Crystal record: Zn2GaAl2 (I4/mmm)

Zn2GaAl2 was derived from Zn2InAl2 (I4/mmm) by replacing In by Ga.

Method
The geometry is from r2SCAN (500 eV cutoff) under symmetry constraints. Values from the hybrid HSE06 follow a separate relaxation.

Computing times, on virtual CPUs of a shared AMD EPYC server
Method | k-points | One run
r2SCAN | 10×10×10 | 42 s on 1 CPU
r2SCAN+SOC | 10×10×10 | 66 s on 1 CPU
HISS | 8×8×8 | 44 s on 4 CPUs
HSE06 | 8×8×8 | 43 s on 4 CPUs
One run is the wall time to compute the 5-atom cell from scratch, at fixed geometry with those k-points, plus any analysis of its bands, orbitals and charges, which differs between methods.

A machine-learned potential finds that this structure, once disturbed, distorts and gains at least 55 meV per atom. The plasma energy is the unscreened one, from the bands' slopes on the Fermi surface, which was sampled on a fine grid of its own, and not on the k-mesh. It is not the plasmon's energy, which is shifted by transitions between bands. Among metals that have been measured, Drude fits to optical data mostly come within 10% of such values for simple and noble metals. They are up to about 40% lower for transition metals and their compounds, and lower still for strongly correlated ones. The mean over directions is a root mean square, and can be far from the value in any one direction: here the values in the basal plane and along c differ by a factor of up to 1.5. The product ρλ of resistivity and mean free path follows from the Fermi surface alone, which was sampled on a fine grid of its own, and not on the k-mesh. It assumes one mean free path λ for all electrons, and gives neither ρ nor λ by itself. The smaller it is, the less resistivity a thin film's or wire's surfaces add. As a guide to real films it is rough: among metals that have been measured, fits to resistivity against thickness match it for some, and are larger for most, at times tenfold. The mean over directions is a harmonic one, and can be far from the value in any one direction: here the values in the basal plane and along c differ by a factor of up to 2.0. HSE06 tends to make a metal's bands too wide and its moments too large, so a GGA is often nearer to measurement.

Structure
The crystal is tetragonal (I4/mmm). Its primitive cell in fractional coordinates:
a, b, c = 3.903, 3.903, 6.398 Å; α, β, γ = 107.76°, 72.24°, 90°
Al 0.75 0.75 0.5
Al 0.25 0.25 0.5
Zn 0.3972 0.6028 0.2056
Zn 0.6028 0.3972 0.7944
Ga 0 0 0

Stability
At 0 K, HSE06 finds no imaginary vibration at the zone centre, though the machine-learned potential PET-MAD-S 1.6 finds it unstable, with imaginary vibration in a supercell of 40 atoms (down to 44i cm⁻¹). In r2SCAN it is unstable against its elements.

Properties
Formation energy (eV/atom): r2SCAN gives 0.169, HSE06 gives 0.150
Volume per atom (Å³): r2SCAN gives 17.58, HSE06 gives 18.18
Drude plasma energy (mean over directions), in eV: r2SCAN gives 8.33
Resistivity times mean free path, ρλ (mean over directions), in 10⁻¹⁶ Ω m²: r2SCAN gives 9.61

It has no band gap in r2SCAN. It has none in HISS or HSE06 either.